NaLaRu2O6 (P4/mmm)

This crystal was derived from KLaRu2O6 (P4/mmm; itself made from SrTiO3 by substitution) by replacing K by Na.

Method
We optimised the atoms and lattice with plane-wave PBE in GPAW, keeping the symmetry. We then ran r2SCAN (VASP) on the result. For comparison we relaxed it with the machine-learned potential MACE-MPA-0.

Computing times, on virtual CPUs of a shared server
Method | k-points | One run
PBE (GPAW) | 8×8×4 | 3.1 min on 8 CPUs
r2SCAN (VASP) | 8×8×4 | not given
MACE-MPA-0 | n/a | under 1 s on 1 CPU
One run is the wall time to compute the 10-atom cell from scratch, at fixed geometry with those k-points, plus any analysis of its bands, orbitals and charges, which differs between methods.

A machine-learned potential finds that this structure, once disturbed, distorts and gains at least 46 meV per atom. PBE often misses the gap of magnetic compounds like this one. The spins were started parallel, and another order may lie lower. The k-mesh alone can make changes of about 3% in the density of states, so its trend here is hardly resolved.

Structure
The crystal is tetragonal (P4/mmm). Its primitive cell in JSON:
{"lattice_angstrom": [[3.9695, 0.0, 0.0], [0.0, 0.0, -3.9695], [0.0, 7.6977, 0.0]], "species": ["O", "O", "O", "O", "O", "O", "Na", "Ru", "Ru", "La"], "fractional": [[0.0, 0.5, 0.2254], [0.5, 0.0, 0.2254], [0.5, 0.5, 0.0], [0.0, 0.5, 0.7746], [0.5, 0.0, 0.7746], [0.5, 0.5, 0.5], [0.0, 0.0, 0.5], [0.5, 0.5, 0.2588], [0.5, 0.5, 0.7412], [0.0, 0.0, 0.0]]}

Stability
At 0 K, MACE-MPA-0 finds it unstable, with imaginary vibration in a supercell of 40 atoms (down to 184i cm⁻¹).

Properties
Property | PBE | MACE-MPA-0 | r2SCAN
Formation energy (eV/atom) | −1.661 | −1.795 | n/a
Spin moment per atom (μB) | 0.10 | n/a | 0.00
Volume per atom (Å³) | 12.13 | 12.50 | n/a
Bulk modulus (GPa) | n/a | 172 | n/a

It has no band gap in PBE, and the states at the Fermi level are mainly Ru d and O p.